In3Ga4BSb8 (P3m1)

In3Ga4BSb8 was modelled from In3Ga4BN8 (P3m1; itself made from InN by substitution) by replacing N by Sb.

We optimised the atoms and lattice with plane-wave r2SCAN in VASP, keeping the symmetry. For comparison we relaxed it with PBEsol (VASP) and the machine-learned potential PET-OMAD-S.

Computing times, on virtual CPUs of a shared Intel Xeon server
Method | k-points | One run
r2SCAN (VASP) | 7×7×1 | 3.9 min on 4 CPUs
PBEsol (VASP) | 7×7×1 | 4.1 min on 2 CPUs
MS-PBEl (VASP) | 7×7×1 | 6 min on 2 CPUs
HSE06 (VASP) | 4×4×1 | 4.9 min on 16 CPUs
PET-OMAD-S | n/a | under 1 s on 1 CPU
One run is the wall time to compute the 16-atom cell from scratch, at fixed geometry with those k-points, plus any analysis of its bands, orbitals and charges, which differs between methods.

data_In3Ga4BSb8
_symmetry_space_group_name_H-M 'P3m1'
_symmetry_Int_Tables_number 156
_cell_length_a 4.36
_cell_length_b 4.36
_cell_length_c 29.022
_cell_angle_alpha 90
_cell_angle_beta 90
_cell_angle_gamma 120
loop_
_atom_site_label
_atom_site_fract_x
_atom_site_fract_y
_atom_site_fract_z
B1 0.3333 0.6667 0.6296
Sb1 0.3333 0.6667 0.2123
Sb2 0 0 0.0904
Sb3 0.3333 0.6667 0.4837
Sb4 0 0 0.3476
Sb5 0.3333 0.6667 0.7095
Sb6 0 0 0.606
Sb7 0.3333 0.6667 0.9679
Sb8 0 0 0.8318
Ga1 0.3333 0.6667 0.1209
Ga2 0 0 0.9983
Ga3 0 0 0.514
Ga4 0 0 0.7404
In1 0.3333 0.6667 0.3864
In2 0 0 0.2509
In3 0.3333 0.6667 0.8704

In has 4 Sb at 2.76 to 2.83 Å; Ga has 4 Sb at 2.65 to 2.67 Å; B has 4 Sb at 2.32 to 2.61 Å.

Method | Formation energy (eV/atom) | Volume per atom (Å³) | Bulk modulus (GPa)
r2SCAN | −0.043 | 29.87 | n/a
PBEsol | 0.077 | 29.41 | n/a
PET-OMAD-S | 0.060 | 29.30 | 48

It has no band gap in r2SCAN.

At 0 K, PET-OMAD-S finds no imaginary vibration in a supercell of 64 atoms.